Computed properties of AuSn3 (Pm-3m)

AuSn3 was derived from LaSn3 (Pm-3m) by replacing La by Au.

Structure relaxed by PBEsol in the program VASP. Relaxed separately: the machine-learned potential PET-OMAD-S and r2SCAN (VASP).

Computing times, on virtual CPUs of a shared server
Method | k-points | One run
PBEsol (VASP) | 8×8×8 | not given
PBE (Quantum ESPRESSO) | 8×8×8 | 2.7 min on 2 CPUs
r2SCAN (VASP) | 8×8×8 | not given
PET-OMAD-S | n/a | under 1 s on 1 CPU
One run is the wall time to compute the 4-atom cell from scratch, at fixed geometry with those k-points, plus any analysis of its bands, orbitals and charges, which differs between methods.

A machine-learned potential finds that this structure, once disturbed, distorts and gains at least 99 meV per atom. The density of states is a broadened average over interpolated bands, and can be 20% or more from the value at the Fermi level itself. The orbitals' densities at the program's own Fermi level add up to more than the PBEsol density of states. Two such values in three are over 10% too low, and some by half. PBEsol: This metal's shear constants change too much with the k-mesh or smearing to give. The Fermi velocity is from interpolated bands, which at times puts it 10 to 20% too low.

The crystal is cubic (Pm-3m). Its primitive cell in fractional coordinates:
a, b, c = 4.558, 4.558, 4.558 Å; α, β, γ = 90°, 90°, 90°
Sn 0.5 0 0.5
Sn 0 0.5 0.5
Sn 0.5 0.5 0
Au 0 0 0

Property | Method and value
Formation energy (eV/atom) | PBEsol gives 0.000, PET-OMAD-S gives 0.022, r2SCAN gives 0.181
Volume per atom (Å³) | PBEsol gives 23.67, PET-OMAD-S gives 23.67, r2SCAN gives 24.30
Bulk modulus (GPa) | PBEsol gives 71
Density of states at E_F (states/eV per atom) | PBEsol gives 0.30, r2SCAN gives 0.28
Highest phonon at Γ (cm⁻¹) | PBEsol gives 122, PET-OMAD-S gives 112
Mean Fermi velocity (10⁵ m/s) | PBEsol gives 11.1, r2SCAN gives 11.7

It has no band gap in PBEsol. With 10×10×10 k-points in place of 8×8×8, PBEsol gives a density of states at E_F of 0.37 states/eV per atom and a mean Fermi velocity of 9.4 × 10⁵ m/s.

At 0 K, PBEsol finds no imaginary vibration at the zone centre, though PET-OMAD-S finds it unstable, with imaginary vibration at the zone centre (down to 26i cm⁻¹).